Relaxed structures: La6SbBi5

A uniaxial stress strained La6SbBi5 along [100]. Positive strain is tensile. Indices refer to the conventional cell of the ordered crystal (C2/m). On the cubic axes of the simpler crystal in which Sb and Bi aren't told apart, [100] is of the type <211>. The atoms and the rest of the lattice relaxed, so that the only stress is the imposed one.

La6SbBi5 (C2/m), -1.5% uniaxial strain along [100], relaxed in r2SCAN (VASP):
{"group": "C2/m", "cell": {"a": 8.01, "b": 14.137, "c": 8.179, "beta": 109.47}, "sites": [["Bi", "2a", 0, 0, 0], ["Bi", "4g", 0, 0.3326, 0], ["Bi", "4h", 0, 0.1666, 0.5], ["La", "4i", 0.2478, 0.5, 0.2513], ["La", "8j", 0.2483, 0.3346, 0.7486], ["Sb", "2d", 0, 0.5, 0.5]]}

La6SbBi5 (C2/m), -1.5% uniaxial strain along [100], relaxed in PBEsol (VASP):
{"group": "C2/m", "cell": {"a": 7.887, "b": 13.913, "c": 8.06, "beta": 109.52}, "sites": [["Bi", "2a", 0, 0, 0], ["Bi", "4g", 0, 0.3323, 0], ["Bi", "4h", 0, 0.1665, 0.5], ["La", "4i", 0.2474, 0.5, 0.2512], ["La", "8j", 0.248, 0.3348, 0.7482], ["Sb", "2d", 0, 0.5, 0.5]]}

La6SbBi5 (C2/m), -0.75% uniaxial strain along [100], relaxed in r2SCAN (VASP):
{"group": "C2/m", "cell": {"a": 8.071, "b": 14.112, "c": 8.156, "beta": 109.46}, "sites": [["Bi", "2a", 0, 0, 0], ["Bi", "4g", 0, 0.3326, 0], ["Bi", "4h", 0, 0.1666, 0.5], ["La", "4i", 0.2478, 0.5, 0.2513], ["La", "8j", 0.2483, 0.3346, 0.7486], ["Sb", "2d", 0, 0.5, 0.5]]}

La6SbBi5 (C2/m), -0.75% uniaxial strain along [100], relaxed in PBEsol (VASP):
{"group": "C2/m", "cell": {"a": 7.947, "b": 13.886, "c": 8.033, "beta": 109.47}, "sites": [["Bi", "2a", 0, 0, 0], ["Bi", "4g", 0, 0.3323, 0], ["Bi", "4h", 0, 0.1665, 0.5], ["La", "4i", 0.2474, 0.5, 0.2512], ["La", "8j", 0.2479, 0.3348, 0.7482], ["Sb", "2d", 0, 0.5, 0.5]]}

La6SbBi5 (C2/m), +0.75% uniaxial strain along [100], relaxed in r2SCAN (VASP):
{"group": "C2/m", "cell": {"a": 8.193, "b": 14.066, "c": 8.112, "beta": 109.49}, "sites": [["Bi", "2a", 0, 0, 0], ["Bi", "4g", 0, 0.3326, 0], ["Bi", "4h", 0, 0.1666, 0.5], ["La", "4i", 0.2478, 0.5, 0.2512], ["La", "8j", 0.2482, 0.3346, 0.7486], ["Sb", "2d", 0, 0.5, 0.5]]}

La6SbBi5 (C2/m), +0.75% uniaxial strain along [100], relaxed in PBEsol (VASP):
{"group": "C2/m", "cell": {"a": 8.067, "b": 13.837, "c": 7.979, "beta": 109.43}, "sites": [["Bi", "2a", 0, 0, 0], ["Bi", "4g", 0, 0.3323, 0], ["Bi", "4h", 0, 0.1665, 0.5], ["La", "4i", 0.2474, 0.5, 0.2512], ["La", "8j", 0.2479, 0.3348, 0.7482], ["Sb", "2d", 0, 0.5, 0.5]]}

La6SbBi5 (C2/m), +1.5% uniaxial strain along [100], relaxed in r2SCAN (VASP):
{"group": "C2/m", "cell": {"a": 8.254, "b": 14.045, "c": 8.091, "beta": 109.53}, "sites": [["Bi", "2a", 0, 0, 0], ["Bi", "4g", 0, 0.3326, 0], ["Bi", "4h", 0, 0.1666, 0.5], ["La", "4i", 0.2477, 0.5, 0.2513], ["La", "8j", 0.2482, 0.3346, 0.7486], ["Sb", "2d", 0, 0.5, 0.5]]}

La6SbBi5 (C2/m), +1.5% uniaxial strain along [100], relaxed in PBEsol (VASP):
{"group": "C2/m", "cell": {"a": 8.127, "b": 13.816, "c": 7.953, "beta": 109.43}, "sites": [["Bi", "2a", 0, 0, 0], ["Bi", "4g", 0, 0.3323, 0], ["Bi", "4h", 0, 0.1665, 0.5], ["La", "4i", 0.2474, 0.5, 0.2512], ["La", "8j", 0.2479, 0.3348, 0.7482], ["Sb", "2d", 0, 0.5, 0.5]]}

La6SbBi5 (C2/m), +1.5% uniaxial strain along [100], other dimensions held, relaxed in r2SCAN (VASP):
{"group": "C2/m", "cell": {"a": 8.254, "b": 14.085, "c": 8.145, "beta": 109.74}, "sites": [["Bi", "2a", 0, 0, 0], ["Bi", "4g", 0, 0.3326, 0], ["Bi", "4h", 0, 0.1666, 0.5], ["La", "4i", 0.2477, 0.5, 0.2513], ["La", "8j", 0.2482, 0.3346, 0.7486], ["Sb", "2d", 0, 0.5, 0.5]]}

La6SbBi5 (C2/m), +1.5% uniaxial strain along [100], other dimensions held, relaxed in PBEsol (VASP):
{"group": "C2/m", "cell": {"a": 8.127, "b": 13.861, "c": 8.019, "beta": 109.72}, "sites": [["Bi", "2a", 0, 0, 0], ["Bi", "4g", 0, 0.3323, 0], ["Bi", "4h", 0, 0.1665, 0.5], ["La", "4i", 0.2474, 0.5, 0.2512], ["La", "8j", 0.2479, 0.3348, 0.7482], ["Sb", "2d", 0, 0.5, 0.5]]}
